Relaxed structures: ZrTiSn2S8

Biaxial strain was applied to a sheet of ZrTiSn2S8 in its plane. Positive strain is tensile. Only the atoms relaxed in the strained cells.

A sheet of ZrTiSn2S8, relaxed in PBEsol (GPAW):
12
Lattice="7.2306 0 0 0 6.1928 0 0 0 15.9517" pbc="T T F"
S 3.605 1.926 6.524
S 0.033 2.058 6.508
S 1.9 5.182 6.514
S 5.329 5.164 6.564
Ti 3.471 0 7.976
Sn 7.177 0 7.976
Zr 1.939 3.096 7.976
Sn 5.448 3.096 7.976
S 1.9 1.011 9.438
S 5.329 1.028 9.388
S 0.033 4.135 9.444
S 3.605 4.267 9.428

A sheet of ZrTiSn2S8, +0.75% biaxial strain in its plane, relaxed in PBEsol (GPAW):
12
Lattice="7.2849 0 0 0 6.2393 0 0 0 15.9517" pbc="T T F"
S 3.636 1.94 6.537
S 0.037 2.07 6.521
S 1.91 5.221 6.528
S 5.366 5.199 6.573
Ti 3.491 0 7.976
Sn 7.221 0 7.976
Zr 1.961 3.12 7.976
Sn 5.496 3.12 7.976
S 1.91 1.018 9.424
S 5.366 1.04 9.379
S 0.037 4.17 9.431
S 3.636 4.299 9.415

A sheet of ZrTiSn2S8, +1.5% biaxial strain in its plane, relaxed in PBEsol (GPAW):
12
Lattice="7.3391 0 0 0 6.2858 0 0 0 15.9517" pbc="T T F"
S 0.041 2.081 6.534
S 1.92 5.26 6.543
S 3.667 1.955 6.551
S 5.403 5.234 6.582
Ti 3.511 0 7.976
Sn 7.265 0 7.976
Zr 1.983 3.143 7.976
Sn 5.545 3.143 7.976
S 1.92 1.026 9.409
S 5.403 1.051 9.369
S 0.041 4.204 9.418
S 3.667 4.331 9.401

A sheet of ZrTiSn2S8, +3% biaxial strain in its plane, relaxed in PBEsol (GPAW):
12
Lattice="7.4476 0 0 0 6.3787 0 0 0 15.9517" pbc="T T F"
S 3.728 1.984 6.579
S 0.048 2.103 6.559
S 1.941 5.336 6.573
S 5.48 5.303 6.599
Ti 3.545 0 7.976
Sn 7.348 0 7.976
Zr 2.029 3.189 7.976
Sn 5.645 3.189 7.976
S 1.941 1.043 9.379
S 5.48 1.075 9.352
S 0.048 4.275 9.393
S 3.728 4.395 9.373
